Tetragonal Cs2SnBr2I4 from first principles

The starting structure is that of Cs2SnI6 (Fm-3m), with 1/3 of the I replaced by Br in one ordered arrangement.

The geometry is from PBE (VASP, 450 eV cutoff) under symmetry constraints. Single-point runs followed with the hybrid HSE06@PBE (GPAW). Values from the machine-learned potential PET-OMat-S follow a separate relaxation.

Computing times, on virtual CPUs of a shared server
Method | k-points | One run
PBE (VASP) | 5×5×5 | not given
HSE06@PBE (GPAW) | 3×3×3 | 2.4 min on 4 CPUs
PET-OMat-S | n/a | under 1 s on 1 CPU
One run is the wall time to compute the 9-atom cell from scratch, at fixed geometry with those k-points, plus any analysis of its bands, orbitals and charges, which differs between methods.

Spin-orbit coupling is left out of the properties listed below, though the crystal holds I. The formation energy's elemental references include the Br2 molecule and the I2 molecule.

The crystal is tetragonal (I4/mmm). Its primitive cell in POSCAR format:
Cs2SnBr2I4
1.0
-4.1868 4.1868 5.889
4.1868 -4.1868 5.889
4.1868 4.1868 -5.889
Br Sn I Cs
2 1 4 2
Direct
0.7723 0.7723 0
0.2277 0.2277 0
0 0 0
0.2447 0.7553 0
0.7553 0.2447 0
0.2447 0.2447 0.4894
0.7553 0.7553 0.5106
0.75 0.25 0.5
0.25 0.75 0.5

Property | PBE | HSE06@PBE | PET-OMat-S
Band gap (eV) | 0.42 | 1.14 | n/a
Formation energy (eV/atom) | −1.147 | n/a | −1.171
Volume per atom (Å³) | 45.88 | n/a | 46.12
Harmonic-mean electron mass (m_e) | 0.327 | n/a | n/a
Highest TO phonon at Γ (cm⁻¹) | 184 | n/a | 184

In PBE the gap is direct; the valence edge is mainly I p; the conduction edge is mainly Sn s, I p and Br p.

The measured optical gap is 1.4 eV (Lee et al., 2017; on samples of about this composition whose sites are disordered; an optical onset is not the band gap), while HSE06@PBE gives 1.14 eV.

At 0 K, PBE finds a vibration that is very soft or unstable.